Relaxed structures: ZnO

Biaxial strain was applied to ZnO in the (110) plane. Positive strain is tensile. The atoms and the rest of the lattice relaxed, so that the only stress is the imposed one.

ZnO (F-43m), relaxed in vdW-DF2 (VASP):
{"group": "F-43m", "cell": {"a": 4.706}, "sites": [["O", "4c", 0.25, 0.25, 0.25], ["Zn", "4a", 0, 0, 0]]}

ZnO (F-43m), -1.6% biaxial strain in the (110) plane, relaxed in r2SCAN (VASP):
{"group": "Imm2", "cell": {"a": 3.175, "b": 3.279, "c": 4.491}, "sites": [["O", "2b", 0, 0.5, 0.754], ["Zn", "2a", 0, 0, 0.996]]}

ZnO (F-43m), -1.6% biaxial strain in the (110) plane, relaxed in PBEsol (Quantum ESPRESSO):
{"group": "Imm2", "cell": {"a": 3.166, "b": 3.273, "c": 4.477}, "sites": [["O", "2b", 0, 0.5, 0.2457], ["Zn", "2a", 0, 0, 0.0043]]}

ZnO (F-43m), -1.6% biaxial strain in the (110) plane, relaxed in vdW-DF2 (VASP):
{"group": "Imm2", "cell": {"a": 3.275, "b": 3.376, "c": 4.631}, "sites": [["O", "2b", 0, 0.5, 0.7534], ["Zn", "2a", 0, 0, 0.9966]]}

ZnO (F-43m), -0.8% biaxial strain in the (110) plane, relaxed in r2SCAN (VASP):
{"group": "Imm2", "cell": {"a": 3.201, "b": 3.253, "c": 4.527}, "sites": [["O", "2b", 0, 0.5, 0.7519], ["Zn", "2a", 0, 0, 0.9981]]}

ZnO (F-43m), -0.8% biaxial strain in the (110) plane, relaxed in PBEsol (Quantum ESPRESSO):
{"group": "Imm2", "cell": {"a": 3.192, "b": 3.245, "c": 4.514}, "sites": [["O", "2b", 0, 0.5, 0.2479], ["Zn", "2a", 0, 0, 0.0021]]}

ZnO (F-43m), -0.8% biaxial strain in the (110) plane, relaxed in vdW-DF2 (VASP):
{"group": "Imm2", "cell": {"a": 3.301, "b": 3.352, "c": 4.669}, "sites": [["O", "2b", 0, 0.5, 0.2484], ["Zn", "2a", 0, 0, 0.0016]]}

ZnO (F-43m), +0.8% biaxial strain in the (110) plane, relaxed in r2SCAN (VASP):
{"group": "Imm2", "cell": {"a": 3.202, "b": 3.253, "c": 4.6}, "sites": [["O", "2b", 0, 0.5, 0.7519], ["Zn", "2a", 0, 0, 0.9981]]}

ZnO (F-43m), +0.8% biaxial strain in the (110) plane, relaxed in PBEsol (Quantum ESPRESSO):
{"group": "Imm2", "cell": {"a": 3.191, "b": 3.243, "c": 4.587}, "sites": [["O", "2b", 0, 0.5, 0.7519], ["Zn", "2a", 0, 0, 0.9981]]}

ZnO (F-43m), +0.8% biaxial strain in the (110) plane, relaxed in vdW-DF2 (VASP):
{"group": "Imm2", "cell": {"a": 3.305, "b": 3.355, "c": 4.744}, "sites": [["O", "2b", 0, 0.5, 0.7515], ["Zn", "2a", 0, 0, 0.9985]]}

ZnO (F-43m), +1.6% biaxial strain in the (110) plane, relaxed in r2SCAN (VASP):
{"group": "Imm2", "cell": {"a": 3.175, "b": 3.279, "c": 4.637}, "sites": [["O", "2b", 0, 0.5, 0.7536], ["Zn", "2a", 0, 0, 0.9964]]}

ZnO (F-43m), +1.6% biaxial strain in the (110) plane, relaxed in PBEsol (Quantum ESPRESSO):
{"group": "Imm2", "cell": {"a": 3.166, "b": 3.269, "c": 4.623}, "sites": [["O", "2b", 0, 0.5, 0.2464], ["Zn", "2a", 0, 0, 0.0036]]}

ZnO (F-43m), +1.6% biaxial strain in the (110) plane, relaxed in vdW-DF2 (VASP):
{"group": "Imm2", "cell": {"a": 3.284, "b": 3.381, "c": 4.782}, "sites": [["O", "2b", 0, 0.5, 0.7527], ["Zn", "2a", 0, 0, 0.9973]]}

ZnO (F-43m), +1.6% biaxial strain in the (110) plane, other dimensions held, relaxed in r2SCAN (VASP):
{"group": "Imm2", "cell": {"a": 3.227, "b": 3.279, "c": 4.637}, "sites": [["O", "2b", 0, 0.5, 0.7517], ["Zn", "2a", 0, 0, 0.9983]]}

ZnO (F-43m), +1.6% biaxial strain in the (110) plane, other dimensions held, relaxed in PBEsol (Quantum ESPRESSO):
{"group": "Imm2", "cell": {"a": 3.217, "b": 3.269, "c": 4.623}, "sites": [["O", "2b", 0, 0.5, 0.2483], ["Zn", "2a", 0, 0, 0.0017]]}

ZnO (F-43m), +1.6% biaxial strain in the (110) plane, other dimensions held, relaxed in vdW-DF2 (VASP):
{"group": "Imm2", "cell": {"a": 3.328, "b": 3.381, "c": 4.782}, "sites": [["O", "2b", 0, 0.5, 0.7515], ["Zn", "2a", 0, 0, 0.9985]]}
